Relaxed structures: PbO

In PbO, every Pb atom was replaced by Ge, Sr or Sn. Each began in the structure of PbO, and the atoms and the lattice relaxed within its symmetry.

PbO (Pnma), relaxed in r2SCAN+rVV10 (VASP):
{"group": "Pnma", "cell": {"a": 12.056, "b": 3.498, "c": 3.547}, "sites": [["O", "4c", 0.1818, 0.75, 0.6678], ["Pb", "4c", 0.1349, 0.25, 0.2407]]}

PbO (Pnma), relaxed in rev-vdW-DF2 (VASP):
{"group": "Pnma", "cell": {"a": 12.015, "b": 3.538, "c": 3.588}, "sites": [["O", "4c", 0.1791, 0.75, 0.6409], ["Pb", "4c", 0.1347, 0.25, 0.214]]}

GeO (Pnma), relaxed in r2SCAN+rVV10 (VASP):
{"group": "Pnma", "cell": {"a": 8.947, "b": 2.98, "c": 4.597}, "sites": [["Ge", "4c", 0.1319, 0.25, 0.2459], ["O", "4c", 0.2451, 0.75, 0.4036]]}

SrO (Fm-3m), relaxed in r2SCAN+rVV10 (VASP):
{"group": "Fm-3m", "cell": {"a": 5.152}, "sites": [["O", "4a", 0, 0, 0], ["Sr", "4b", 0, 0, 0.5]]}

SnO (Pnma), relaxed in r2SCAN+rVV10 (VASP):
{"group": "Pnma", "cell": {"a": 11.761, "b": 3.327, "c": 3.91}, "sites": [["O", "4c", 0.1966, 0.75, 0.5983], ["Sn", "4c", 0.1367, 0.25, 0.3047]]}

SnO (Pnma), relaxed in LDA (SIESTA) (doubtful: it relaxed to a cell whose proportions differ from the given one's by over 8%):
{"group": "Pnma", "cell": {"a": 11.759, "b": 3.34, "c": 3.401}, "sites": [["O", "4c", 0.1861, 0.75, 0.6741], ["Sn", "4c", 0.1328, 0.25, 0.2668]]}

SnO (Pnma), held on the lattice of PbO, relaxed in r2SCAN+rVV10 (VASP):
{"group": "Pnma", "cell": {"a": 12.06, "b": 3.498, "c": 3.547}, "sites": [["O", "4c", 0.1948, 0.75, 0.6115], ["Sn", "4c", 0.1383, 0.25, 0.3012]]}

SnO (Pnma), held on the lattice of PbO, relaxed in rev-vdW-DF2 (VASP):
{"group": "Pnma", "cell": {"a": 12.015, "b": 3.538, "c": 3.588}, "sites": [["O", "4c", 0.1918, 0.75, 0.5875], ["Sn", "4c", 0.1379, 0.25, 0.2647]]}

SnO (Pnma), held on the lattice of PbO, relaxed in LDA (SIESTA):
{"group": "Pnma", "cell": {"a": 11.9, "b": 3.463, "c": 3.464}, "sites": [["O", "4c", 0.1873, 0.75, 0.6273], ["Sn", "4c", 0.136, 0.25, 0.2561]]}
